Orthorhombic Co3GeSi2 from first principles

The starting structure is that of CoSi (Pm-3m), with 1/3 of the Si replaced by Ge in one ordered arrangement.

Method
Structure relaxed by PBEsol in the program GPAW. Also run on that structure: LDA (VASP). Relaxed separately: the machine-learned potential PET-OMat-S.

Computing times, on virtual CPUs of a shared Intel Xeon server
Method | k-points | One run
PBEsol (GPAW) | 10×10×14 | 8.8 min on 8 CPUs
LDA (VASP) | 10×10×14 | not given
PET-OMat-S | n/a | under 1 s on 1 CPU
One run is the wall time to compute the 6-atom cell from scratch, at fixed geometry with those k-points, plus any analysis of its bands, orbitals and charges, which differs between methods.

A machine-learned potential finds that this structure, once disturbed, distorts and gains at least 8 meV per atom. The density of states is a broadened average over interpolated bands, and can be 20% or more from the value at the Fermi level itself. Bulk Co3GeSi2 was computed with parallel spins. At its relaxed geometry under PBEsol, one antiparallel start ends within 15 meV per magnetic atom, so the true order is left open.

Structure
The crystal is orthorhombic (Cmmm). Its primitive cell in JSON:
{"lattice_angstrom": [[0.0, 1.993, -6.0219], [0.0, 1.993, 6.0219], [2.7602, 0.0, 0.0]], "species": ["Si", "Si", "Co", "Co", "Co", "Ge"], "fractional": [[0.6675, 0.3325, 0.5], [0.3325, 0.6675, 0.5], [0.1731, 0.8269, 0.0], [0.5, 0.5, 0.0], [0.8269, 0.1731, 0.0], [0.0, 0.0, 0.5]]}

Stability
At 0 K, PET-OMat-S finds almost no stiffness against one strain.

Properties
Property | Method and value
Formation energy (eV/atom) | PBEsol gives −0.350, PET-OMat-S gives −0.262
Spin moment per atom (μB) | PBEsol gives 0.26, LDA gives 0.17
Volume per atom (Å³) | PBEsol gives 11.04, PET-OMat-S gives 11.38
Density of states at E_F (states/eV per atom) | PBEsol gives 0.84, LDA gives 0.96

It has no band gap in PBEsol, and the states at the Fermi level are mainly Co d.